Computed properties of Y2Pt10Cd3Ga (Amm2)

This crystal was derived from YPt5Al2 (I4/mmm) by replacing 25% of the Al by Ga in an ordered pattern, then replacing Al by Cd.

Method
The geometry is from r2SCAN (VASP, 450 eV cutoff) under symmetry constraints. Values from PBEsol (VASP) and the machine-learned potential PET-OMat-S follow a separate relaxation.

Computing times, on virtual CPUs of a shared Intel Xeon server
Method | k-points | One run
r2SCAN (VASP) | 6×5×6 | not given
r2SCAN (GPAW) | 6×5×6 | 8.9 min on 8 CPUs
PBEsol (VASP) | 6×5×6 | not given
SCAN+rVV10 (VASP) | 6×5×6 | not given
PET-OMat-S | n/a | under 1 s on 1 CPU
One run is the wall time to compute the 16-atom cell from scratch, at fixed geometry with those k-points, plus any analysis of its bands, orbitals and charges, which differs between methods.

The density of states is a broadened average over interpolated bands, and can be 20% or more from the value at the Fermi level itself.

Properties
Property | r2SCAN | PBEsol | PET-OMat-S
Formation energy (eV/atom) | −0.715 | −0.645 | −0.656
Volume per atom (Å³) | 17.01 | 16.59 | 17.34
Bulk modulus (GPa) | n/a | n/a | 155
Density of states within 0.4 eV of E_F (states/eV per atom) | 0.44 | 0.49 | n/a

It has no band gap in r2SCAN, and the states at the Fermi level are mainly Pt d.

Stability
At 0 K, PET-OMat-S finds no imaginary vibration in a supercell of 64 atoms.

Structure
The crystal is orthorhombic (Amm2). Its primitive cell in extended XYZ format, in Å:
16
Lattice="4.1464 4.1464 0 4.1438 -4.1438 0 -2.0732 -2.0732 -7.9203" pbc="T T T"
Ga 2.073 2.073 -3.753
Cd 2.072 -2.072 -3.991
Cd 4.145 0.001 -4.012
Cd 0 0 -3.989
Y 0 0 -0.061
Y 2.072 -2.072 -7.871
Pt 0 0 -7.907
Pt 2.072 -2.072 -0.011
Pt 2.071 0.077 -5.87
Pt 2.073 -4.221 -5.87
Pt 4.125 2.059 -2.072
Pt 4.165 -2.056 -2.072
Pt -0.077 -2.071 -5.87
Pt 4.221 -2.073 -5.87
Pt 2.088 0.021 -2.072
Pt 6.203 -0.019 -2.072